Relaxed structures: RbNaTeBr6

Films of RbNaTeBr6 with (11-20) faces were cut to different thicknesses. Each has the bulk's composition, and bare surfaces. Indices refer to the conventional cell of the ordered crystal (P312). The in-plane lattice was held at the bulk's, and all atoms relaxed.

RbNaTeBr6 (P312), relaxed in PBEsol (GPAW):
{"group": "P312", "cell": {"a": 7.356, "c": 7.341}, "sites": [["Br", "6l", 0.3799, 0.0234, 0.7156], ["Na", "1d", "1/3", "2/3", 0.5], ["Rb", "1a", 0, 0, 0], ["Te", "1f", "2/3", "1/3", 0.5]]}

The (11-20) surface of RbNaTeBr6 (P312), 3.7 Å film, relaxed in PBEsol (GPAW):
9
Lattice="7.3412 0 0 0 12.7406 0 0 0 15.963" pbc="T T F"
Br 4.952 8.711 6.566
Br 4.931 12.459 6.559
Br 2.232 4.276 7.949
Na 3.671 1.843 7.982
Br 5.109 4.276 8.014
Rb 0 6.771 7.982
Te 3.671 10.565 7.982
Br 2.389 8.711 9.397
Br 2.41 12.459 9.404

The (11-20) surface of RbNaTeBr6 (P312), 11.0 Å film, relaxed in PBEsol (GPAW):
27
Lattice="7.3412 0 0 0 12.7406 0 0 0 23.3164" pbc="T T F"
Br 4.52 11.499 6.377
Br 4.831 4.87 6.62
Br 3.516 8.013 7.464
Na 3.859 2.647 7.846
Rb 0.016 6.374 7.941
Te 2.967 10.49 8.173
Br 2.148 0.302 8.866
Br 1.949 4.032 9.572
Br 4.815 10.457 9.918
Br 1.262 9.496 10.182
Br 5.223 2.321 10.398
Br 5.226 6.126 10.638
Te 3.671 4.156 11.658
Na 3.671 8.286 11.658
Rb 0 12.671 11.658
Br 2.115 6.126 12.679
Br 2.119 2.321 12.919
Br 6.079 9.496 13.135
Br 2.526 10.457 13.399
Br 5.392 4.032 13.744
Br 5.193 0.302 14.45
Te 4.375 10.49 15.144
Rb 7.326 6.374 15.376
Na 3.483 2.647 15.47
Br 3.825 8.013 15.852
Br 2.51 4.87 16.697
Br 2.822 11.499 16.939

The (11-20) surface of RbNaTeBr6 (P312), 14.7 Å film, relaxed in PBEsol (GPAW):
36
Lattice="7.3412 0 0 0 12.7406 0 0 0 26.9931" pbc="T T F"
Br 5.108 8.49 6.923
Br 5.692 12.291 7.241
Br 6.596 3.189 7.721
Te 3.917 10.566 8.033
Na 4.197 2.224 8.558
Rb 7.226 6.248 8.68
Br 2.399 12.726 8.751
Br 1.879 9.032 9.168
Br 1.563 3.584 9.985
Br 5.134 10.261 10.229
Br 4.323 6.147 10.488
Rb 0.284 0.58 11.303
Br 4.658 2.297 11.515
Na 3.079 8.561 11.841
Te 3.04 4.392 12.067
Br 1.219 6.381 12.514
Br 2.612 11.31 12.787
Br 5.746 9.127 13.265
Br 1.595 2.756 13.728
Br 4.729 4.94 14.206
Br 6.122 0.011 14.48
Te 4.301 10.762 14.926
Na 4.262 2.191 15.152
Br 2.684 8.667 15.478
Rb 7.057 6.95 15.69
Br 3.018 12.517 16.505
Br 2.208 3.891 16.764
Br 5.778 9.954 17.008
Br 5.463 2.662 17.825
Br 4.942 6.356 18.242
Rb 0.115 12.619 18.313
Na 3.144 8.594 18.435
Te 3.424 4.196 18.96
Br 0.745 9.56 19.272
Br 1.65 5.92 19.752
Br 2.233 2.12 20.07
